Orthorhombic RbCa2Cl5 from first principles

The starting structure is a calculated one from the Alexandria database (agm005877178).

Method
Structure relaxed by HSE06 in our DFT code. Relaxed separately: r2SCAN (our DFT code), the machine-learned potential PET-OMAD-S+D3(BJ) and PBEsol (our DFT code).

Computing times, on virtual CPUs of a shared Intel Xeon server
Method | k-points | One run
HSE06 (our DFT code) | 6×6×6 | 69 s on 6 CPUs
HSE06 (VASP) | 4×4×4 | not given
PBEsol (our DFT code) | 6×6×6 | 88 s on 1 CPU
r2SCAN (our DFT code) | 6×6×6 | 89 s on 1 CPU
HSE12 (our DFT code) | 3×3×3 | 86 s on 1 CPU
PET-OMAD-S+D3(BJ) | n/a | under 1 s on 1 CPU
One run is the wall time to compute the 8-atom cell from scratch, at fixed geometry with those k-points, plus any analysis of its bands, orbitals and charges, which differs between methods. Semilocal runs correct the energies, forces and stresses of HSE06 (VASP) for a coarse k-mesh, and a single run's time leaves them out.

Properties
Band gap (eV): HSE06 gives 6.15, r2SCAN gives 5.36, PBEsol gives 4.76
Formation energy (eV/atom): HSE06 gives −2.440, r2SCAN gives −2.618, PET-OMAD-S+D3(BJ) gives −2.477, PBEsol gives −2.359
Volume per atom (Å³): HSE06 gives 27.72, r2SCAN gives 27.17, PET-OMAD-S+D3(BJ) gives 25.05, PBEsol gives 26.31
Bulk modulus (GPa): PET-OMAD-S+D3(BJ) gives 31, PBEsol gives 28
Harmonic-mean electron mass (m_e): r2SCAN gives 0.938, PBEsol gives 0.901
Shear modulus (GPa): PET-OMAD-S+D3(BJ) gives 16, PBEsol gives 14

In HSE06 the gap is direct; the valence edge is mainly Cl p; the conduction edge is mainly Cl s, Rb s and Ca s.

Stability
At 0 K, PBEsol finds no imaginary vibration at the zone centre.

Structure
The crystal is orthorhombic (Immm). Its primitive cell in POSCAR format:
RbCa2Cl5
1.0
-4.2746 0 0
0 7.0196 0
2.1373 -3.5098 -7.3901
Cl Ca Rb
5 2 1
Direct
0 0.5 0
0.6589 0.9173 0.3178
0.3411 0.0827 0.6822
0.6589 0.4004 0.3178
0.3411 0.5996 0.6822
0.1835 0.6835 0.3669
0.8165 0.3165 0.6331
0 0 0

Ca has 7 Cl at 2.71 to 2.88 Å.